Relaxed structures: Ta2W3TiC6

In Ta2W3TiC6, every Ta atom was replaced by Zr or Nb. Each began in the structure of Ta2W3TiC6, and the atoms and the lattice relaxed within its symmetry.

Ta2W3TiC6 (P4mm), relaxed in PBEsol (GPAW):
{"group": "P4mm", "cell": {"a": 3.088, "c": 13.127}, "sites": [["C", "1a", 0, 0, 0.1657], ["C", "1a", 0, 0, 0.5025], ["C", "1a", 0, 0, 0.831], ["C", "1b", 0.5, 0.5, 0.3341], ["C", "1b", 0.5, 0.5, 0.668], ["C", "1b", 0.5, 0.5, 0.9981], ["Ta", "1a", 0, 0, 0.3338], ["Ta", "1a", 0, 0, 0.9958], ["Ti", "1b", 0.5, 0.5, 0.8312], ["W", "1a", 0, 0, 0.6713], ["W", "1b", 0.5, 0.5, 0.1665], ["W", "1b", 0.5, 0.5, 0.5018]]}

Ta2W3TiC6 (P4mm), relaxed in SG4 (VASP):
{"group": "P4mm", "cell": {"a": 3.086, "c": 13.118}, "sites": [["C", "1a", 0, 0, 0.1657], ["C", "1a", 0, 0, 0.5025], ["C", "1a", 0, 0, 0.8311], ["C", "1b", 0.5, 0.5, 0.3341], ["C", "1b", 0.5, 0.5, 0.6682], ["C", "1b", 0.5, 0.5, 0.9979], ["Ta", "1a", 0, 0, 0.3338], ["Ta", "1a", 0, 0, 0.9958], ["Ti", "1b", 0.5, 0.5, 0.8313], ["W", "1a", 0, 0, 0.6714], ["W", "1b", 0.5, 0.5, 0.1665], ["W", "1b", 0.5, 0.5, 0.5019]]}

Zr2W3TiC6 (P4mm), unstable to distortion according to a learned potential, relaxed in PBEsol (GPAW):
{"group": "P4mm", "cell": {"a": 3.141, "c": 13.251}, "sites": [["C", "1a", 0, 0, 0.1664], ["C", "1a", 0, 0, 0.506], ["C", "1a", 0, 0, 0.8264], ["C", "1b", 0.5, 0.5, 0.0022], ["C", "1b", 0.5, 0.5, 0.334], ["C", "1b", 0.5, 0.5, 0.6663], ["Ti", "1b", 0.5, 0.5, 0.8286], ["W", "1a", 0, 0, 0.672], ["W", "1b", 0.5, 0.5, 0.1679], ["W", "1b", 0.5, 0.5, 0.4988], ["Zr", "1a", 0, 0, 0.3362], ["Zr", "1a", 0, 0, 0.9951]]}

Zr2W3TiC6 (P4mm), unstable to distortion according to a learned potential, relaxed in SG4 (VASP):
{"group": "P4mm", "cell": {"a": 3.141, "c": 13.253}, "sites": [["C", "1a", 0, 0, 0.1664], ["C", "1a", 0, 0, 0.5062], ["C", "1a", 0, 0, 0.8263], ["C", "1b", 0.5, 0.5, 0.0023], ["C", "1b", 0.5, 0.5, 0.3339], ["C", "1b", 0.5, 0.5, 0.6663], ["Ti", "1b", 0.5, 0.5, 0.8285], ["W", "1a", 0, 0, 0.6721], ["W", "1b", 0.5, 0.5, 0.1679], ["W", "1b", 0.5, 0.5, 0.4989], ["Zr", "1a", 0, 0, 0.3363], ["Zr", "1a", 0, 0, 0.995]]}

Nb2W3TiC6 (P4mm), unstable to distortion according to a learned potential, relaxed in PBEsol (GPAW):
{"group": "P4mm", "cell": {"a": 3.089, "c": 13.101}, "sites": [["C", "1a", 0, 0, 0.166], ["C", "1a", 0, 0, 0.5035], ["C", "1a", 0, 0, 0.831], ["C", "1b", 0.5, 0.5, 0.3332], ["C", "1b", 0.5, 0.5, 0.6675], ["C", "1b", 0.5, 0.5, 0.9986], ["Nb", "1a", 0, 0, 0.3349], ["Nb", "1a", 0, 0, 0.9957], ["Ti", "1b", 0.5, 0.5, 0.8322], ["W", "1a", 0, 0, 0.6719], ["W", "1b", 0.5, 0.5, 0.1664], ["W", "1b", 0.5, 0.5, 0.499]]}

Nb2W3TiC6 (P4mm), unstable to distortion according to a learned potential, relaxed in SG4 (VASP):
{"group": "P4mm", "cell": {"a": 3.087, "c": 13.097}, "sites": [["C", "1a", 0, 0, 0.1659], ["C", "1a", 0, 0, 0.5034], ["C", "1a", 0, 0, 0.831], ["C", "1b", 0.5, 0.5, 0.3333], ["C", "1b", 0.5, 0.5, 0.6677], ["C", "1b", 0.5, 0.5, 0.9984], ["Nb", "1a", 0, 0, 0.3348], ["Nb", "1a", 0, 0, 0.9957], ["Ti", "1b", 0.5, 0.5, 0.8322], ["W", "1a", 0, 0, 0.6719], ["W", "1b", 0.5, 0.5, 0.1664], ["W", "1b", 0.5, 0.5, 0.4993]]}

Zr2W3TiC6 (P4mm), held on the lattice of Ta2W3TiC6, relaxed in r2SCAN (VASP):
{"group": "P4mm", "cell": {"a": 3.105, "c": 13.214}, "sites": [["C", "1a", 0, 0, 0.1662], ["C", "1a", 0, 0, 0.5066], ["C", "1a", 0, 0, 0.8267], ["C", "1b", 0.5, 0.5, 0.0031], ["C", "1b", 0.5, 0.5, 0.3331], ["C", "1b", 0.5, 0.5, 0.6661], ["Ti", "1b", 0.5, 0.5, 0.8286], ["W", "1a", 0, 0, 0.6732], ["W", "1b", 0.5, 0.5, 0.1681], ["W", "1b", 0.5, 0.5, 0.4976], ["Zr", "1a", 0, 0, 0.3363], ["Zr", "1a", 0, 0, 0.9944]]}

Zr2W3TiC6 (P4mm), held on the lattice of Ta2W3TiC6, relaxed in PBEsol (GPAW):
{"group": "P4mm", "cell": {"a": 3.088, "c": 13.127}, "sites": [["C", "1a", 0, 0, 0.1662], ["C", "1a", 0, 0, 0.5061], ["C", "1a", 0, 0, 0.8271], ["C", "1b", 0.5, 0.5, 0.0023], ["C", "1b", 0.5, 0.5, 0.3333], ["C", "1b", 0.5, 0.5, 0.6664], ["Ti", "1b", 0.5, 0.5, 0.8292], ["W", "1a", 0, 0, 0.6725], ["W", "1b", 0.5, 0.5, 0.1677], ["W", "1b", 0.5, 0.5, 0.4982], ["Zr", "1a", 0, 0, 0.3362], ["Zr", "1a", 0, 0, 0.9948]]}

Zr2W3TiC6 (P4mm), held on the lattice of Ta2W3TiC6, relaxed in SG4 (VASP):
{"group": "P4mm", "cell": {"a": 3.086, "c": 13.118}, "sites": [["C", "1a", 0, 0, 0.1661], ["C", "1a", 0, 0, 0.5063], ["C", "1a", 0, 0, 0.827], ["C", "1b", 0.5, 0.5, 0.0022], ["C", "1b", 0.5, 0.5, 0.3333], ["C", "1b", 0.5, 0.5, 0.6665], ["Ti", "1b", 0.5, 0.5, 0.8292], ["W", "1a", 0, 0, 0.6724], ["W", "1b", 0.5, 0.5, 0.1676], ["W", "1b", 0.5, 0.5, 0.4985], ["Zr", "1a", 0, 0, 0.3362], ["Zr", "1a", 0, 0, 0.9947]]}
